Crystal record: MgCdSc3Ag (I4/mmm)

This crystal was derived from Mg2Sc3Ag (P4/mmm) by replacing 50% of the Mg by Cd in an ordered pattern.

Our DFT code relaxed the cell in r2SCAN, with our DFT code's soft PAW datasets, plane waves to 500 eV, Gaussian smearing of 0.1 eV. A copy was also relaxed with the hybrid HSE06 (our DFT code) and PBEsol (our DFT code).

Computing times, on virtual CPUs of a shared AMD EPYC server
Method | k-points | One run
r2SCAN (our DFT code) | 7×7×7 | 92 s on 1 CPU
r2SCAN (VASP) | 7×7×7 | not given
PBEsol (our DFT code) | 7×7×7 | 69 s on 1 CPU
rSCAN (VASP) | 7×7×7 | not given
OFR2 (VASP) | 7×7×7 | not given
HSE06 (our DFT code) | 7×7×7 | 64 s on 16 CPUs
One run is the wall time to compute the 12-atom cell from scratch, at fixed geometry with those k-points, plus any analysis of its bands, orbitals and charges, which differs between methods.

HSE06 tends to make a metal's bands too wide and its moments too large, so a GGA is often nearer to measurement. The density of states is a broadened average over interpolated bands, and can be 20% or more from the value at the Fermi level itself.

The crystal is tetragonal (I4/mmm). Its primitive cell in extended XYZ format, in Å:
12
Lattice="-3.4734 3.4734 0 -3.4734 -3.4734 0 3.4734 0 10.6895" pbc="T T T"
Cd -1.737 -1.737 1.788
Cd -1.737 -1.737 8.902
Mg -1.737 1.737 1.83
Mg -1.737 1.737 8.86
Sc 0 0 0
Sc -3.473 0 0
Sc 0 0 3.685
Sc -3.473 0 3.685
Sc 0 0 7.004
Sc -3.473 0 7.004
Ag -1.737 -1.737 5.345
Ag -1.737 1.737 5.345

Formation energy (eV/atom): r2SCAN gives −0.233, HSE06 gives −0.235, PBEsol gives −0.227
Volume per atom (Å³): r2SCAN gives 21.49, HSE06 gives 21.68, PBEsol gives 20.85
Bulk modulus (GPa): r2SCAN gives 69, HSE06 gives 68, PBEsol gives 71
Density of states within 0.4 eV of E_F (states/eV per atom): r2SCAN gives 0.87, HSE06 gives 0.59, PBEsol gives 1.02
Shear modulus (GPa): r2SCAN gives 38, HSE06 gives 42, PBEsol gives 37
Debye temperature from elasticity (K): r2SCAN gives 334, HSE06 gives 348, PBEsol gives 326

It has no band gap in r2SCAN, and the states at the Fermi level are mainly Sc d. It has none in HSE06 either.

At 0 K, PBEsol finds no imaginary vibration at the zone centre. Its r2SCAN energy of mixing from Mg2Sc3Ag and Cd2Sc3Ag in the P4/mmm structure is −7 meV/atom.